Relaxed structures: BaTiO3

The amount of Mg in BaTiO3 was varied, by putting it in place of one Ti atom in cells of 40 and 20 atoms. In each cell the atoms and the lattice relaxed.

Mg substituting for Ti in BaTiO3 (P4mm), 12.5% Mg, spin-polarized, relaxed in r2SCAN (VASP):
{"group": "I4mm", "cell": {"a": 11.329, "c": 8.145}, "sites": [["Ba", "8d", 0, 0.2481, 0.9994], ["Ba", "8d", 0, 0.2483, 0.4983], ["Mg", "2a", 0, 0, 0.2528], ["O", "2a", 0, 0, 0.5146], ["O", "2a", 0, 0, 0.9922], ["O", "4b", 0, 0.5, 0.0128], ["O", "8c", 0.1249, 0.1249, 0.7547], ["O", "8c", 0.1313, 0.1313, 0.2544], ["O", "8c", 0.2497, 0.2497, 0.5105], ["O", "16e", 0.1235, 0.3749, 0.7559], ["Ti", "2a", 0, 0, 0.7489], ["Ti", "4b", 0, 0.5, 0.2388], ["Ti", "8c", 0.2471, 0.2471, 0.241]]}

Mg substituting for Ti in BaTiO3 (P4mm), 12.5% Mg, spin-polarized, relaxed in PBEsol (GPAW) (doubtful):
{"group": "I4mm", "cell": {"a": 11.301, "c": 8.061}, "sites": [["Ba", "8d", 0, 0.2481, 0.7498], ["Ba", "8d", 0, 0.2483, 0.2508], ["Mg", "2a", 0, 0, 0.4973], ["O", "2a", 0, 0, 0.2363], ["O", "2a", 0, 0, 0.7573], ["O", "4b", 0, 0.5, 0.2395], ["O", "8c", 0.1252, 0.1252, 0.996], ["O", "8c", 0.1315, 0.1315, 0.4956], ["O", "8c", 0.2499, 0.2499, 0.242], ["O", "16e", 0.1234, 0.3749, 0.9946], ["Ti", "2a", 0, 0, 0.9981], ["Ti", "4b", 0, 0.5, 0.0095], ["Ti", "8c", 0.2478, 0.2478, 0.5068]]}

Mg substituting for Ti in BaTiO3 (P4mm), 25% Mg, spin-polarized, relaxed in r2SCAN (VASP):
{"group": "I4mm", "cell": {"a": 8.065, "c": 8.065}, "sites": [["Ba", "8c", 0.25, 0.25, 0.252], ["Mg", "2a", 0, 0, 0.5025], ["O", "2a", 0, 0, 0.2408], ["O", "2a", 0, 0, 0.764], ["O", "4b", 0, 0.5, 0.253], ["O", "8d", 0, 0.25, 0.0023], ["O", "8d", 0, 0.2617, 0.5027], ["Ti", "2a", 0, 0, 0.0023], ["Ti", "4b", 0, 0.5, 0.001]]}

Mg substituting for Ti in BaTiO3 (P4mm), 25% Mg, spin-polarized, relaxed in PBEsol (GPAW):
{"group": "I4mm", "cell": {"a": 8.034, "c": 8.034}, "sites": [["Ba", "8c", 0.25, 0.25, 0.2523], ["Mg", "2a", 0, 0, 0.5024], ["O", "2a", 0, 0, 0.2407], ["O", "2a", 0, 0, 0.7638], ["O", "4b", 0, 0.5, 0.2523], ["O", "8d", 0, 0.25, 0.0023], ["O", "8d", 0, 0.2616, 0.5023], ["Ti", "2a", 0, 0, 0.0023], ["Ti", "4b", 0, 0.5, 0.0022]]}
